Tetragonal HfLiGe from first principles

HfLiGe was derived from HfCuGe (I4/mmm) by replacing Cu by Li.

Method
VASP relaxed the cell in PBEsol, with PBE PAW potentials (Li_sv, Ge_d, Hf_pv), a 520 eV cutoff, Gaussian smearing of 0.1 eV. A copy was also relaxed with the machine-learned potential PET-MAD-S 1.6.

Computing times, on virtual CPUs of a shared server
Method | k-points | One run
PBEsol (VASP) | 10×10×10 | 3.5 min on 1 CPU
PET-MAD-S 1.6 | n/a | under 1 s on 1 CPU
One run is the wall time to compute the 6-atom cell from scratch, at fixed geometry with those k-points, plus any analysis of its bands, orbitals and charges, which differs between methods.

The density of states is a broadened average over interpolated bands, and can be 20% or more from the value at the Fermi level itself.

Structure
The crystal is tetragonal (I4/mmm). Its primitive cell in POSCAR format:
HfLiGe
1.0
0 -3.7425 0
-3.7425 0 0
1.8712 -1.8712 -7.214
Li Ge Hf
2 2 2
Direct
0 0.5 0
0.5 0 0
0.1333 0.8667 0.7334
0.8667 0.1333 0.2666
0.3215 0.6785 0.357
0.6785 0.3215 0.643

Stability
At 0 K, PET-MAD-S 1.6 finds no imaginary vibration in a supercell of 24 atoms.

Properties
Formation energy (eV/atom): PBEsol gives −0.562, PET-MAD-S 1.6 gives −0.596
Volume per atom (Å³): PBEsol gives 16.84, PET-MAD-S 1.6 gives 17.25
Bulk modulus (GPa): PET-MAD-S 1.6 gives 82
Density of states at E_F (states/eV per atom): PBEsol gives 0.36

It has no band gap in PBEsol, and the states at the Fermi level are mainly Hf d.